Relaxed structures: SrIrIn6

One point defect at a time was put into SrIrIn6: Sr vacancy; Sr-on-In antisite (site 1 of 5); Ir vacancy. The perfect cell has 32 atoms. Its lattice was held, and the atoms relaxed.

SrIrIn6 (Pmma), relaxed in r2SCAN:
{"group": "Pmma", "cell": {"a": 8.527, "b": 4.374, "c": 10.658}, "sites": [["In", "2b", 0, 0.5, 0], ["In", "2c", 0, 0, 0.5], ["In", "2e", 0.25, 0, 0.0422], ["In", "2f", 0.25, 0.5, 0.6021], ["In", "4i", 0.0608, 0, 0.78], ["Ir", "2f", 0.25, 0.5, 0.8571], ["Sr", "2f", 0.25, 0.5, 0.2943]]}

SrIrIn6 (Pmma), relaxed in PBEsol:
{"group": "Pmma", "cell": {"a": 8.448, "b": 4.317, "c": 10.631}, "sites": [["In", "2a", 0, 0, 0], ["In", "2d", 0, 0.5, 0.5], ["In", "2e", 0.25, 0, 0.6005], ["In", "2f", 0.25, 0.5, 0.0419], ["In", "4j", 0.059, 0.5, 0.779], ["Ir", "2e", 0.25, 0, 0.8555], ["Sr", "2e", 0.25, 0, 0.2939]]}

A neutral Sr vacancy in SrIrIn6 (Pmma), 32-atom cell, relaxed in r2SCAN:
{"group": "Fmm2", "cell": {"a": 8.749, "b": 17.054, "c": 21.315}, "sites": [["In", "4a", 0, 0, 0.0788], ["In", "4a", 0, 0, 0.5733], ["In", "8b", 0.25, 0.25, 0.3956], ["In", "8c", 0, 0.122, 0.874], ["In", "8c", 0, 0.1236, 0.3732], ["In", "8c", 0, 0.249, 0.678], ["In", "8d", 0.2437, 0, 0.3491], ["In", "16e", 0.2444, 0.1538, 0.2648], ["In", "16e", 0.2453, 0.122, 0.1265], ["In", "16e", 0.2494, 0.0938, 0.9847], ["Ir", "4a", 0, 0, 0.4458], ["Ir", "4a", 0, 0, 0.9484], ["Ir", "8c", 0, 0.249, 0.8052], ["Sr", "4a", 0, 0, 0.7278], ["Sr", "8c", 0, 0.2493, 0.0216]]}

A neutral Sr vacancy in SrIrIn6 (Pmma), 32-atom cell, relaxed in PBEsol:
{"group": "Fmm2", "cell": {"a": 8.635, "b": 16.895, "c": 21.263}, "sites": [["In", "4a", 0, 0, 0.0795], ["In", "4a", 0, 0, 0.5741], ["In", "8b", 0.25, 0.25, 0.3955], ["In", "8c", 0, 0.1221, 0.874], ["In", "8c", 0, 0.1241, 0.3738], ["In", "8c", 0, 0.2484, 0.677], ["In", "8d", 0.2442, 0, 0.3497], ["In", "16e", 0.2443, 0.153, 0.2644], ["In", "16e", 0.246, 0.1233, 0.1262], ["In", "16e", 0.2496, 0.0947, 0.9852], ["Ir", "4a", 0, 0, 0.4465], ["Ir", "4a", 0, 0, 0.9492], ["Ir", "8c", 0, 0.2489, 0.8042], ["Sr", "4a", 0, 0, 0.7278], ["Sr", "8c", 0, 0.2491, 0.0215]]}

A neutral Sr-on-In antisite (site 1 of 5) in SrIrIn6 (Pmma), 32-atom cell, relaxed in r2SCAN:
{"group": "C2/m", "cell": {"a": 17.054, "b": 8.749, "c": 13.649, "beta": 128.66}, "sites": [["In", "2b", 0, 0.5, 0], ["In", "4f", 0.25, 0.25, 0.5], ["In", "4h", 0, 0.2449, 0.5], ["In", "4i", 0.1693, 0.5, 0.5912], ["In", "4i", 0.1775, 0, 0.603], ["In", "4i", 0.2467, 0, 0.9971], ["In", "8j", 0.1106, 0.2526, 0.962], ["In", "8j", 0.1484, 0.2468, 0.2256], ["In", "8j", 0.1652, 0.2472, 0.7765], ["Ir", "4i", 0.1972, 0.5, 0.1431], ["Ir", "4i", 0.2151, 0, 0.1599], ["Sr", "2a", 0, 0, 0], ["Sr", "4i", 0.0196, 0.5, 0.2876], ["Sr", "4i", 0.0247, 0, 0.2975]]}

A neutral Sr-on-In antisite (site 1 of 5) in SrIrIn6 (Pmma), 32-atom cell, relaxed in PBEsol:
{"group": "C2/m", "cell": {"a": 16.895, "b": 8.635, "c": 13.579, "beta": 128.47}, "sites": [["In", "2b", 0, 0.5, 0], ["In", "4f", 0.25, 0.25, 0.5], ["In", "4h", 0, 0.2448, 0.5], ["In", "4i", 0.1689, 0.5, 0.5905], ["In", "4i", 0.177, 0, 0.6014], ["In", "4i", 0.2467, 0, 0.9972], ["In", "8j", 0.1103, 0.2527, 0.9617], ["In", "8j", 0.1473, 0.2467, 0.226], ["In", "8j", 0.1643, 0.2467, 0.7758], ["Ir", "4i", 0.198, 0.5, 0.1447], ["Ir", "4i", 0.2146, 0, 0.1602], ["Sr", "2a", 0, 0, 0], ["Sr", "4i", 0.0196, 0.5, 0.2881], ["Sr", "4i", 0.0248, 0, 0.2976]]}

A neutral Ir vacancy in SrIrIn6 (Pmma), 32-atom cell, relaxed in r2SCAN:
{"group": "Fmm2", "cell": {"a": 8.749, "b": 17.054, "c": 21.315}, "sites": [["In", "4a", 0, 0, 0.0606], ["In", "4a", 0, 0, 0.5737], ["In", "8b", 0.25, 0.25, 0.3958], ["In", "8c", 0, 0.1127, 0.8823], ["In", "8c", 0, 0.1268, 0.3746], ["In", "8c", 0, 0.2472, 0.1784], ["In", "8d", 0.2437, 0, 0.351], ["In", "16e", 0.2423, 0.1267, 0.625], ["In", "16e", 0.2475, 0.094, 0.4838], ["In", "16e", 0.2488, 0.1552, 0.2664], ["Ir", "4a", 0, 0, 0.4453], ["Ir", "8c", 0, 0.2445, 0.8066], ["Sr", "4a", 0, 0, 0.2204], ["Sr", "4a", 0, 0, 0.7297], ["Sr", "8c", 0, 0.2427, 0.0225]]}

A neutral Ir vacancy in SrIrIn6 (Pmma), 32-atom cell, relaxed in PBEsol:
{"group": "Fmm2", "cell": {"a": 8.635, "b": 16.895, "c": 21.263}, "sites": [["In", "4a", 0, 0, 0.0615], ["In", "4a", 0, 0, 0.5743], ["In", "8b", 0.25, 0.25, 0.3959], ["In", "8c", 0, 0.1121, 0.8823], ["In", "8c", 0, 0.1271, 0.3749], ["In", "8c", 0, 0.2481, 0.1779], ["In", "8d", 0.2424, 0, 0.3506], ["In", "16e", 0.2443, 0.1263, 0.625], ["In", "16e", 0.2478, 0.1545, 0.2661], ["In", "16e", 0.2483, 0.0947, 0.4841], ["Ir", "4a", 0, 0, 0.4459], ["Ir", "8c", 0, 0.2441, 0.8061], ["Sr", "4a", 0, 0, 0.2205], ["Sr", "4a", 0, 0, 0.7298], ["Sr", "8c", 0, 0.2432, 0.0225]]}
